Relaxed structures: Pb6STe5

Biaxial strain was applied to Pb6STe5 in the (010) plane. Positive strain is tensile. Indices refer to the conventional cell of the ordered crystal (C2/m). On the cubic axes of the simpler crystal in which S and Te aren't told apart, (010) is of the type {110}. The atoms and the rest of the lattice relaxed, so that the only stress is the imposed one.

Pb6STe5 (C2/m), relaxed in r2SCAN (VASP):
{"group": "C2/m", "cell": {"a": 23.647, "b": 4.558, "c": 7.889, "beta": 109.47}, "sites": [["Pb", "4i", 0.0756, 0.5, 0.9245], ["Pb", "4i", 0.0797, 0, 0.3949], ["Pb", "4i", 0.2478, 0.5, 0.7576], ["S", "2a", 0, 0, 0], ["Te", "2d", 0, 0.5, 0.5], ["Te", "4i", 0.16, 0, 0.8283], ["Te", "4i", 0.1681, 0.5, 0.3332]]}

Pb6STe5 (C2/m), -2% biaxial strain in the (010) plane, relaxed in r2SCAN (VASP):
{"group": "C2/m", "cell": {"a": 23.175, "b": 4.623, "c": 7.731, "beta": 109.47}, "sites": [["Pb", "4i", 0.0755, 0.5, 0.9247], ["Pb", "4i", 0.0795, 0, 0.3929], ["Pb", "4i", 0.2475, 0.5, 0.7585], ["S", "2a", 0, 0, 0], ["Te", "2d", 0, 0.5, 0.5], ["Te", "4i", 0.1592, 0, 0.8272], ["Te", "4i", 0.1687, 0.5, 0.3334]]}

Pb6STe5 (C2/m), -2% biaxial strain in the (010) plane, relaxed in PBEsol (GPAW):
{"group": "C2/m", "cell": {"a": 22.798, "b": 4.55, "c": 7.604, "beta": 109.45}, "sites": [["Pb", "4i", 0.0749, 0.5, 0.926], ["Pb", "4i", 0.0798, 0, 0.3927], ["Pb", "4i", 0.2472, 0.5, 0.7602], ["S", "2a", 0, 0, 0], ["Te", "2d", 0, 0.5, 0.5], ["Te", "4i", 0.1582, 0, 0.8265], ["Te", "4i", 0.1695, 0.5, 0.334]]}

Pb6STe5 (C2/m), -1% biaxial strain in the (010) plane, relaxed in r2SCAN (VASP):
{"group": "C2/m", "cell": {"a": 23.411, "b": 4.59, "c": 7.81, "beta": 109.47}, "sites": [["Pb", "4i", 0.0756, 0.5, 0.9245], ["Pb", "4i", 0.0796, 0, 0.3937], ["Pb", "4i", 0.2478, 0.5, 0.7581], ["S", "2a", 0, 0, 0], ["Te", "2d", 0, 0.5, 0.5], ["Te", "4i", 0.1596, 0, 0.8276], ["Te", "4i", 0.1684, 0.5, 0.3334]]}

Pb6STe5 (C2/m), -1% biaxial strain in the (010) plane, relaxed in PBEsol (GPAW):
{"group": "C2/m", "cell": {"a": 23.031, "b": 4.517, "c": 7.682, "beta": 109.45}, "sites": [["Pb", "4i", 0.075, 0.5, 0.9257], ["Pb", "4i", 0.0797, 0, 0.3935], ["Pb", "4i", 0.2475, 0.5, 0.7595], ["S", "2a", 0, 0, 0], ["Te", "2d", 0, 0.5, 0.5], ["Te", "4i", 0.1587, 0, 0.8269], ["Te", "4i", 0.1691, 0.5, 0.334]]}

Pb6STe5 (C2/m), +1% biaxial strain in the (010) plane, relaxed in r2SCAN (VASP):
{"group": "C2/m", "cell": {"a": 23.884, "b": 4.526, "c": 7.968, "beta": 109.47}, "sites": [["Pb", "4i", 0.0755, 0.5, 0.9247], ["Pb", "4i", 0.08, 0, 0.3966], ["Pb", "4i", 0.2478, 0.5, 0.7572], ["S", "2a", 0, 0, 0], ["Te", "2d", 0, 0.5, 0.5], ["Te", "4i", 0.1604, 0, 0.8291], ["Te", "4i", 0.1678, 0.5, 0.333]]}

Pb6STe5 (C2/m), +1% biaxial strain in the (010) plane, relaxed in PBEsol (GPAW):
{"group": "C2/m", "cell": {"a": 23.496, "b": 4.454, "c": 7.837, "beta": 109.45}, "sites": [["Pb", "4i", 0.0753, 0.5, 0.9255], ["Pb", "4i", 0.0798, 0, 0.3952], ["Pb", "4i", 0.2479, 0.5, 0.7589], ["S", "2a", 0, 0, 0], ["Te", "2d", 0, 0.5, 0.5], ["Te", "4i", 0.1595, 0, 0.8277], ["Te", "4i", 0.1685, 0.5, 0.3341]]}

Pb6STe5 (C2/m), +2% biaxial strain in the (010) plane, relaxed in r2SCAN (VASP):
{"group": "C2/m", "cell": {"a": 24.121, "b": 4.496, "c": 8.046, "beta": 109.47}, "sites": [["Pb", "4i", 0.0752, 0.5, 0.9251], ["Pb", "4i", 0.0805, 0, 0.3991], ["Pb", "4i", 0.2476, 0.5, 0.7568], ["S", "2a", 0, 0, 0], ["Te", "2d", 0, 0.5, 0.5], ["Te", "4i", 0.1607, 0, 0.8301], ["Te", "4i", 0.1676, 0.5, 0.3327]]}

Pb6STe5 (C2/m), +2% biaxial strain in the (010) plane, relaxed in PBEsol (GPAW):
{"group": "C2/m", "cell": {"a": 23.729, "b": 4.423, "c": 7.914, "beta": 109.45}, "sites": [["Pb", "4i", 0.0752, 0.5, 0.9256], ["Pb", "4i", 0.08, 0, 0.3967], ["Pb", "4i", 0.248, 0.5, 0.7584], ["S", "2a", 0, 0, 0], ["Te", "2d", 0, 0.5, 0.5], ["Te", "4i", 0.1599, 0, 0.8284], ["Te", "4i", 0.1682, 0.5, 0.3339]]}

Pb6STe5 (C2/m), +2% biaxial strain in the (010) plane, other dimensions held, relaxed in r2SCAN (VASP):
{"group": "C2/m", "cell": {"a": 24.121, "b": 4.558, "c": 8.046, "beta": 109.47}, "sites": [["Pb", "4i", 0.0756, 0.5, 0.9246], ["Pb", "4i", 0.08, 0, 0.3968], ["Pb", "4i", 0.2479, 0.5, 0.7571], ["S", "2a", 0, 0, 0], ["Te", "2d", 0, 0.5, 0.5], ["Te", "4i", 0.1609, 0, 0.83], ["Te", "4i", 0.1674, 0.5, 0.3324]]}

Pb6STe5 (C2/m), +2% biaxial strain in the (010) plane, other dimensions held, relaxed in PBEsol (GPAW):
{"group": "C2/m", "cell": {"a": 23.729, "b": 4.485, "c": 7.914, "beta": 109.45}, "sites": [["Pb", "4i", 0.0754, 0.5, 0.9251], ["Pb", "4i", 0.0799, 0, 0.3959], ["Pb", "4i", 0.248, 0.5, 0.7581], ["S", "2a", 0, 0, 0], ["Te", "2d", 0, 0.5, 0.5], ["Te", "4i", 0.16, 0, 0.8284], ["Te", "4i", 0.1681, 0.5, 0.3336]]}
